Monoclinic Cs2CdZnO3 from first principles

The starting structure is that of K2Cd2O3 (P2_1/c), with half of the Cd replaced by Zn and K replaced by Cs in one ordered arrangement.

Method
PBEsol: plane-wave DFT (Quantum ESPRESSO), gave the structure
HSE06@PBE: hybrid DFT (GPAW), at the PBEsol geometry
SevenNet-l3i5+D3(BJ): machine-learned potential, relaxed for itself

Computing times, on virtual CPUs of a shared server
Method | k-points | One run
PBEsol (Quantum ESPRESSO) | 4×4×4 | 3.8 min on 8 CPUs
HSE06@PBE (GPAW) | 2×2×2 | not given
SevenNet-l3i5+D3(BJ) | n/a | under 1 s on 1 CPU
One run is the wall time to compute the 14-atom cell from scratch, at fixed geometry with those k-points, plus any analysis of its bands, orbitals and charges, which differs between methods.

Structure
data_Cs2CdZnO3
_symmetry_space_group_name_H-M 'Pc'
_symmetry_Int_Tables_number 7
_cell_length_a 6.257
_cell_length_b 6.51
_cell_length_c 6.957
_cell_angle_alpha 90
_cell_angle_beta 114.54
_cell_angle_gamma 90
loop_
_atom_site_label
_atom_site_fract_x
_atom_site_fract_y
_atom_site_fract_z
O1 0.0177 0.2481 0.4984
O2 0.3939 0.0904 0.3067
O3 0.5793 0.6311 0.1986
Zn1 0.3335 0.1347 0.5772
Cd1 0.6611 0.3618 0.4177
Cs1 0.1928 0.6294 0.4194
Cs2 0.8217 0.1149 0.0821

Stability
At 0 K, SevenNet-l3i5+D3(BJ) finds no imaginary vibration in a supercell of 56 atoms.

Properties
Property | Method and value
Band gap (eV) | PBEsol gives 0.88, HSE06@PBE gives 2.53
Formation energy (eV/atom) | PBEsol gives −1.200, SevenNet-l3i5+D3(BJ) gives −1.198
Volume per atom (Å³) | PBEsol gives 18.41, SevenNet-l3i5+D3(BJ) gives 19.17
Bulk modulus (GPa) | SevenNet-l3i5+D3(BJ) gives 60
Harmonic-mean electron mass (m_e) | PBEsol gives 0.196
Harmonic-mean hole mass (m_e) | PBEsol gives 1.69

In PBEsol the gap is indirect; the valence edge is mainly O p.